Crystal record: Pb2SSe (P3m1)

This crystal was built from Cd2SSe (P3m1; itself made from CdSe by substitution) by replacing Cd by Pb.

How was it computed?
Structure relaxed by PBEsol in the program VASP. Also run on that structure: the hybrid HSE06 (VASP). Relaxed separately: the machine-learned potential PET-OMAD-S.

Computing times, on virtual CPUs of a shared server
Method | k-points | One run
PBEsol (VASP) | 8×8×4 | 43 s on 1 CPU
TPSS (VASP) | 8×8×4 | 6 min on 1 CPU
HSE06 (VASP) | 4×4×2 | 4.6 min on 1 CPU
PET-OMAD-S | n/a | under 1 s on 1 CPU
One run is the wall time to compute the 4-atom cell from scratch, at fixed geometry with those k-points, plus any analysis of its bands, orbitals and charges, which differs between methods.

The cell's proportions changed by 36% as it relaxed. The HSE06 k-mesh misses a band edge, which was reached by a step of 0.45 eV along the PBEsol bands. Spin-orbit coupling is left out of the properties listed below, though the crystal holds Pb. The formation energy's elemental references include the S8 molecule.

Where are the atoms?
The crystal is trigonal (P3m1). Its primitive cell in POSCAR format:
Pb2SSe
1.0
5.0374 0 0
-2.5187 -4.3625 0
0 0 -6.0538
S Se Pb
1 1 2
Direct
0 0 0.0694
0.3333 0.6667 0.5661
0 0 0.5516
0.3333 0.6667 0.0611

What is known of its stability?
The polar vibrations of monochalcogenides of Ge, Sn or Pb are sensitive to the pseudopotential, the basis and, with a narrow gap or none, the k-mesh. Under one functional, two programs can differ on them by tens of cm⁻¹, and even on whether the cell is stable, so a difference between methods needn't come from the functional. At 0 K, PBEsol finds almost no stiffness against one strain, though PBEsol in the program GPAW finds no imaginary vibration at the zone centre. Local-orbital PBEsol in the program CP2K relaxes the crystal into a higher symmetry, or very nearly so.

What does the calculation predict?
Property | Method and value
Band gap (eV) | PBEsol gives 1.06, HSE06 gives 1.69
Formation energy (eV/atom) | PBEsol gives −0.411, PET-OMAD-S gives −0.406
Volume per atom (Å³) | PBEsol gives 33.26, PET-OMAD-S gives 33.25
Harmonic-mean electron mass (m_e) | PBEsol gives 0.289
Harmonic-mean hole mass (m_e) | PBEsol gives 0.26

In PBEsol the gap is direct; the valence edge is mainly Se p and Pb s; the conduction edge is mainly Pb p and S s.

What has been measured?
A sample of this composition has been made, with a cell that fits Fm-3m (Safrani et al., 2015).